Relaxed structures: In4Ga3Sb7

The Ga and In atoms of In4Ga3Sb7 were arranged in different patterns on the sites that they share. All patterns used one cell of 14 atoms with 7 of these sites, and the atoms and the lattice relaxed.

In4Ga3Sb7 (R3m), R3m order with 43% unlike pairs, relaxed in PBEsol (VASP):
{"group": "R3m", "cell": {"a": 4.49, "c": 77.104}, "sites": [["Ga", "3a", 0, 0, 0.144], ["Ga", "3a", 0, 0, 0.2883], ["Ga", "3a", 0, 0, 0.7162], ["In", "3a", 0, 0, 0.0025], ["In", "3a", 0, 0, 0.4304], ["In", "3a", 0, 0, 0.5746], ["In", "3a", 0, 0, 0.8582], ["Sb", "3a", 0, 0, 0.0391], ["Sb", "3a", 0, 0, 0.1784], ["Sb", "3a", 0, 0, 0.3226], ["Sb", "3a", 0, 0, 0.4669], ["Sb", "3a", 0, 0, 0.6112], ["Sb", "3a", 0, 0, 0.7505], ["Sb", "3a", 0, 0, 0.8947]]}

In4Ga3Sb7 (R3m), R3m order with 14% unlike pairs, relaxed in PBEsol (VASP):
{"group": "R3m", "cell": {"a": 4.492, "c": 77.034}, "sites": [["Ga", "3a", 0, 0, 0.1438], ["Ga", "3a", 0, 0, 0.5668], ["Ga", "3a", 0, 0, 0.8553], ["In", "3a", 0, 0, 0.2804], ["In", "3a", 0, 0, 0.4296], ["In", "3a", 0, 0, 0.7132], ["In", "3a", 0, 0, 0.9968], ["Sb", "3a", 0, 0, 0.1094], ["Sb", "3a", 0, 0, 0.2439], ["Sb", "3a", 0, 0, 0.3931], ["Sb", "3a", 0, 0, 0.5323], ["Sb", "3a", 0, 0, 0.6767], ["Sb", "3a", 0, 0, 0.8208], ["Sb", "3a", 0, 0, 0.9604]]}
